Relaxed structures: RuIr

One point defect at a time was put into RuIr: Ir vacancy; Ru-on-Ir antisite; H interstitial. The perfect cell has 36 atoms. Its lattice was held, and the atoms relaxed.

A neutral Ir vacancy in RuIr (P-6m2), 36-atom cell, relaxed in PBEsol (VASP):
{"group": "P-6m2", "cell": {"a": 8.128, "c": 8.62}, "sites": [["Ir", "1b", 0, 0, 0.5], ["Ir", "1c", "1/3", "2/3", 0], ["Ir", "1d", "1/3", "2/3", 0.5], ["Ir", "1e", "2/3", "1/3", 0], ["Ir", "1f", "2/3", "1/3", 0.5], ["Ir", "6l", 0.3304, 0.0011, 0], ["Ir", "6m", 0.3325, 0.0004, 0.5], ["Ru", "6n", 0.108, 0.216, 0.2469], ["Ru", "6n", 0.112, 0.556, 0.2486], ["Ru", "6n", 0.4416, 0.2208, 0.2483]]}

A neutral Ru-on-Ir antisite in RuIr (P-6m2), 36-atom cell, relaxed in PBEsol (VASP):
{"group": "P-6m2", "cell": {"a": 8.128, "c": 8.62}, "sites": [["Ir", "1b", 0, 0, 0.5], ["Ir", "1c", "1/3", "2/3", 0], ["Ir", "1d", "1/3", "2/3", 0.5], ["Ir", "1e", "2/3", "1/3", 0], ["Ir", "1f", "2/3", "1/3", 0.5], ["Ir", "6l", 0.3319, 0.0002, 0], ["Ir", "6m", 0.0001, 0.3334, 0.5], ["Ru", "1a", 0, 0, 0], ["Ru", "6n", 0.1107, 0.2215, 0.2489], ["Ru", "6n", 0.1113, 0.5556, 0.2494], ["Ru", "6n", 0.4442, 0.2221, 0.2497]]}

A neutral H interstitial in RuIr (P-6m2), 36-atom cell, relaxed in PBEsol (VASP):
{"group": "P3m1", "cell": {"a": 8.128, "c": 8.62}, "sites": [["H", "1a", 0, 0, 0.1471], ["Ir", "3d", 0.111, 0.5555, 0.4995], ["Ir", "3d", 0.1111, 0.2222, 0.4998], ["Ir", "3d", 0.1113, 0.5557, 0.9995], ["Ir", "3d", 0.1131, 0.2261, 0.9967], ["Ir", "3d", 0.4452, 0.2226, 0.5007], ["Ir", "3d", 0.4454, 0.2227, 0.9984], ["Ru", "3d", 0.2223, 0.4446, 0.7488], ["Ru", "3d", 0.2224, 0.1112, 0.7487], ["Ru", "3d", 0.2228, 0.4457, 0.25], ["Ru", "3d", 0.2288, 0.1144, 0.2516], ["Ru", "3d", 0.5553, 0.1107, 0.7495], ["Ru", "3d", 0.5557, 0.1114, 0.2494]]}
